Relaxed structures: Pb2CdSeTe2

One point defect at a time was put into Pb2CdSeTe2: Cd vacancy (next to 6 Te); Pb vacancy (next to 1 Se and 5 Te). The perfect cell has 36 atoms. Its lattice was held, and the atoms relaxed.

Pb2CdSeTe2 (C2/m), relaxed in r2SCAN (our DFT code):
{"group": "C2/m", "cell": {"a": 14.739, "b": 4.43, "c": 12.642, "beta": 115.09}, "sites": [["Cd", "2a", 0, 0, 0], ["Cd", "2c", 0, 0, 0.5], ["Pb", "4i", 0.1658, 0.5, 0.8226], ["Pb", "4i", 0.1829, 0.5, 0.3486], ["Se", "4i", 0.1611, 0.5, 0.5771], ["Te", "4i", 0.0008, 0, 0.2727], ["Te", "4i", 0.1484, 0.5, 0.0712]]}

Pb2CdSeTe2 (C2/m), relaxed in PBEsol (our DFT code):
{"group": "C2/m", "cell": {"a": 14.418, "b": 4.38, "c": 12.462, "beta": 115.19}, "sites": [["Cd", "2a", 0, 0, 0], ["Cd", "2c", 0, 0, 0.5], ["Pb", "4i", 0.166, 0.5, 0.8227], ["Pb", "4i", 0.1835, 0.5, 0.3474], ["Se", "4i", 0.154, 0.5, 0.5739], ["Te", "4i", 0.0042, 0, 0.2674], ["Te", "4i", 0.15, 0.5, 0.0718]]}

Pb2CdSeTe2 (C2/m), relaxed in r2SCAN+rVV10 (our DFT code):
{"group": "C2/m", "cell": {"a": 14.56, "b": 4.404, "c": 12.55, "beta": 115.16}, "sites": [["Cd", "2a", 0, 0, 0], ["Cd", "2c", 0, 0, 0.5], ["Pb", "4i", 0.1653, 0.5, 0.8226], ["Pb", "4i", 0.1834, 0.5, 0.348], ["Se", "4i", 0.1563, 0.5, 0.5752], ["Te", "4i", 0.0035, 0, 0.2693], ["Te", "4i", 0.15, 0.5, 0.0723]]}

Pb2CdSeTe2 (C2/m), relaxed in LDA (CP2K):
{"group": "C2/m", "cell": {"a": 14.252, "b": 4.338, "c": 12.298, "beta": 115.19}, "sites": [["Cd", "2a", 0, 0, 0], ["Cd", "2c", 0, 0, 0.5], ["Pb", "4i", 0.1648, 0.5, 0.8227], ["Pb", "4i", 0.1838, 0.5, 0.3471], ["Se", "4i", 0.1536, 0.5, 0.5736], ["Te", "4i", 0.0063, 0, 0.2632], ["Te", "4i", 0.1547, 0.5, 0.0743]]}

A neutral Cd vacancy (next to 6 Te) in Pb2CdSeTe2 (C2/m), 36-atom cell, relaxed in r2SCAN (our DFT code) (doubtful: the cells may differ in a second way, such as a distortion that only some of them made, so their differences needn't come from the stated change):
{"group": "C2/m", "cell": {"a": 14.739, "b": 13.29, "c": 12.642, "beta": 115.09}, "sites": [["Cd", "2c", 0, 0, 0.5], ["Cd", "4g", 0, 0.3317, 0], ["Cd", "4h", 0, 0.2966, 0.5], ["Pb", "4i", 0.1711, 0.5, 0.8207], ["Pb", "4i", 0.1767, 0.5, 0.3501], ["Pb", "8j", 0.1742, 0.1693, 0.8323], ["Pb", "8j", 0.1777, 0.1626, 0.3448], ["Se", "4i", 0.1719, 0.5, 0.5811], ["Se", "8j", 0.1668, 0.1667, 0.5813], ["Te", "4i", 0.0005, 0, 0.7228], ["Te", "4i", 0.1468, 0.5, 0.0686], ["Te", "8j", 0.0038, 0.3343, 0.7247], ["Te", "8j", 0.1505, 0.1719, 0.0745]]}

A neutral Cd vacancy (next to 6 Te) in Pb2CdSeTe2 (C2/m), 36-atom cell, relaxed in PBEsol (our DFT code):
{"group": "C2/m", "cell": {"a": 14.418, "b": 13.141, "c": 12.462, "beta": 115.19}, "sites": [["Cd", "2c", 0, 0, 0.5], ["Cd", "4g", 0, 0.3342, 0], ["Cd", "4h", 0, 0.3316, 0.5], ["Pb", "4i", 0.174, 0.5, 0.8245], ["Pb", "4i", 0.1839, 0.5, 0.3478], ["Pb", "8j", 0.1747, 0.1736, 0.8305], ["Pb", "8j", 0.1788, 0.165, 0.3455], ["Se", "4i", 0.1547, 0.5, 0.5749], ["Se", "8j", 0.1588, 0.1709, 0.5779], ["Te", "4i", 0.0021, 0, 0.7267], ["Te", "4i", 0.1504, 0.5, 0.0718], ["Te", "8j", 0.0021, 0.335, 0.2677], ["Te", "8j", 0.145, 0.1647, 0.0715]]}

A neutral Cd vacancy (next to 6 Te) in Pb2CdSeTe2 (C2/m), 36-atom cell, relaxed in r2SCAN+rVV10 (our DFT code):
{"group": "C2/m", "cell": {"a": 14.56, "b": 13.213, "c": 12.55, "beta": 115.16}, "sites": [["Cd", "2c", 0, 0, 0.5], ["Cd", "4g", 0, 0.3326, 0], ["Cd", "4h", 0, 0.3318, 0.5], ["Pb", "4i", 0.1718, 0.5, 0.824], ["Pb", "4i", 0.184, 0.5, 0.3484], ["Pb", "8j", 0.1728, 0.1714, 0.8301], ["Pb", "8j", 0.1788, 0.1651, 0.3457], ["Se", "4i", 0.1558, 0.5, 0.575], ["Se", "8j", 0.1597, 0.1701, 0.5782], ["Te", "4i", 0.0008, 0, 0.2745], ["Te", "4i", 0.1497, 0.5, 0.0721], ["Te", "8j", 0.0017, 0.3341, 0.2685], ["Te", "8j", 0.1494, 0.1676, 0.0742]]}

A neutral Cd vacancy (next to 6 Te) in Pb2CdSeTe2 (C2/m), 36-atom cell, relaxed in LDA (CP2K):
{"group": "C2/m", "cell": {"a": 14.252, "b": 13.015, "c": 12.298, "beta": 115.19}, "sites": [["Cd", "2c", 0, 0, 0.5], ["Cd", "4g", 0, 0.3332, 0], ["Cd", "4h", 0, 0.3312, 0.5], ["Pb", "4i", 0.1715, 0.5, 0.8234], ["Pb", "4i", 0.1836, 0.5, 0.3469], ["Pb", "8j", 0.175, 0.1741, 0.8306], ["Pb", "8j", 0.1792, 0.1645, 0.3462], ["Se", "4i", 0.1561, 0.5, 0.5756], ["Se", "8j", 0.1607, 0.17, 0.5789], ["Te", "4i", 0.0009, 0, 0.7291], ["Te", "4i", 0.1524, 0.5, 0.0728], ["Te", "8j", 0.0024, 0.334, 0.2662], ["Te", "8j", 0.1484, 0.164, 0.073]]}

A neutral Pb vacancy (next to 1 Se and 5 Te) in Pb2CdSeTe2 (C2/m), 36-atom cell, relaxed in r2SCAN (our DFT code) (doubtful: the cells may differ in a second way, such as a distortion that only some of them made, so their differences needn't come from the stated change):
35
Lattice="-7.3697 -6.645 0.0003 -7.3697 6.645 0.0003 5.3604 0 -11.4494" pbc="T T T"
Cd -2.142 -2.18 -11.2
Cd -2.142 2.18 -11.2
Cd -9.522 0 -11.134
Te -0.324 -4.353 -10.7
Te -0.324 4.353 -10.7
Te -0.044 0 -10.576
Pb -5.483 -4.315 -9.399
Pb -5.483 4.315 -9.399
Te 3.753 0 -8.385
Te -3.402 -2.139 -8.326
Te -3.402 2.139 -8.326
Pb -1.325 -4.35 -7.517
Pb -1.325 4.35 -7.517
Pb -1.224 0 -7.442
Se -6.677 -4.295 -6.671
Se -6.688 0 -6.689
Se -6.677 4.295 -6.671
Cd -5.056 -2.052 -5.962
Cd -5.056 2.052 -5.962
Cd -11.624 0 -5.561
Se -9.954 -2.114 -4.794
Se -2.566 0 -4.801
Se -9.954 2.114 -4.794
Pb -0.781 -2.196 -3.971
Pb -8.031 0 -4.01
Pb -0.781 2.196 -3.971
Te -5.724 -2.274 -3.199
Te -13.224 0 -3.206
Te -5.724 2.274 -3.199
Pb -11.288 -2.184 -1.982
Pb -3.946 0 -2.029
Pb -11.288 2.184 -1.982
Te -9.2 -4.455 -0.862
Te -9.2 4.455 -0.862
Te -9.041 0 -0.825

A neutral Pb vacancy (next to 1 Se and 5 Te) in Pb2CdSeTe2 (C2/m), 36-atom cell, relaxed in PBEsol (our DFT code):
35
Lattice="-7.2091 -6.5705 0.0197 -7.2091 6.5705 0.0197 5.2738 0 -11.2907" pbc="T T T"
Cd -2.012 -2.159 -11.076
Cd -9.19 0 -11.096
Cd -2.012 2.159 -11.076
Te -0.217 -4.306 -10.494
Te -0.217 4.306 -10.494
Te -0.003 0 -10.422
Pb -5.26 -4.273 -9.249
Pb -5.26 4.273 -9.249
Te 3.869 0 -8.291
Te -3.29 -2.076 -8.226
Te -3.29 2.076 -8.226
Pb -8.44 -2.263 -7.386
Pb -8.44 2.263 -7.386
Pb -1.07 0 -7.334
Se -6.361 -4.347 -6.472
Se -6.504 0 -6.544
Se -6.361 4.347 -6.472
Cd -4.773 -1.987 -5.743
Cd -4.773 1.987 -5.743
Cd -11.721 0 -5.571
Se -2.667 -4.454 -4.774
Se -2.664 0 -4.793
Se -2.667 4.454 -4.774
Pb -0.815 -2.217 -3.925
Pb -7.952 0 -3.934
Pb -0.815 2.217 -3.925
Te -5.745 -2.23 -3.061
Te -5.745 2.23 -3.061
Te 1.375 0 -3.045
Pb -11.046 -2.157 -1.95
Pb -3.871 0 -1.98
Pb -11.046 2.157 -1.95
Te -8.984 -4.39 -0.826
Te -8.908 0 -0.769
Te -8.984 4.39 -0.826

A neutral Pb vacancy (next to 1 Se and 5 Te) in Pb2CdSeTe2 (C2/m), 36-atom cell, relaxed in r2SCAN+rVV10 (our DFT code):
35
Lattice="-7.2799 -6.6067 0.0131 -7.2799 6.6067 0.0131 5.3151 0 -11.3686" pbc="T T T"
Cd -2.039 -2.198 -11.159
Cd -9.275 0 -11.198
Cd -2.039 2.198 -11.159
Te -0.199 -4.339 -10.572
Te -0.199 4.339 -10.572
Te -0.062 0 -10.491
Pb -5.333 -4.324 -9.323
Pb -5.333 4.324 -9.323
Te -3.35 -2.145 -8.282
Te -10.629 0 -8.326
Te -3.35 2.145 -8.282
Pb -8.533 -2.258 -7.442
Pb -1.149 0 -7.4
Pb -8.533 2.258 -7.442
Se -6.562 0 -6.583
Se -6.45 -4.426 -6.537
Se -6.45 4.426 -6.537
Cd -4.826 -1.998 -5.802
Cd -4.826 1.998 -5.802
Cd -11.9 0 -5.642
Se -9.949 -2.105 -4.793
Se -2.671 0 -4.813
Se -9.949 2.105 -4.793
Pb -0.83 -2.236 -3.956
Pb -8.027 0 -3.97
Pb -0.83 2.236 -3.956
Te -5.762 -2.265 -3.105
Te -5.762 2.265 -3.105
Te 1.387 0 -3.041
Pb -11.157 -2.149 -1.967
Pb -3.918 0 -1.989
Pb -11.157 2.149 -1.967
Te -9.087 -4.421 -0.843
Te -8.97 0 -0.779
Te -9.087 4.421 -0.843

A neutral Pb vacancy (next to 1 Se and 5 Te) in Pb2CdSeTe2 (C2/m), 36-atom cell, relaxed in LDA (CP2K):
35
Lattice="-7.1257 -6.5074 0.0165 -7.1257 6.5074 0.0165 5.2082 0 -11.1412" pbc="T T T"
Cd -9.003 0 -11.092
Te -0.154 -4.284 -10.297
Te -0.007 0 -10.262
Te -0.154 4.284 -10.297
Pb -5.178 -4.259 -9.139
Pb -5.178 4.259 -9.139
Te -3.291 -2.065 -8.115
Te -10.407 0 -8.128
Te -3.291 2.065 -8.115
Pb -1.258 -4.24 -7.32
Pb -1.092 0 -7.263
Pb -1.258 4.24 -7.32
Se -6.346 -4.335 -6.372
Se -6.49 0 -6.395
Se -6.346 4.335 -6.372
Cd -4.748 -1.99 -5.677
Cd -4.748 1.99 -5.677
Cd -11.65 0 -5.522
Se -9.758 -2.101 -4.651
Se -2.615 0 -4.686
Se -9.758 2.101 -4.651
Pb -0.819 -2.19 -3.877
Pb -7.899 0 -3.852
Pb -0.819 2.19 -3.877
Te -5.694 -2.207 -2.963
Te -5.694 2.207 -2.963
Te 1.348 0 -2.938
Pb -3.807 0 -1.962
Pb -10.905 -2.133 -1.933
Pb -10.905 2.133 -1.933
Te -8.91 -4.348 -0.792
Te -8.91 4.348 -0.792
Te -8.847 0 -0.686
Cd -7.053 -2.165 -0.048
Cd -7.053 2.165 -0.048
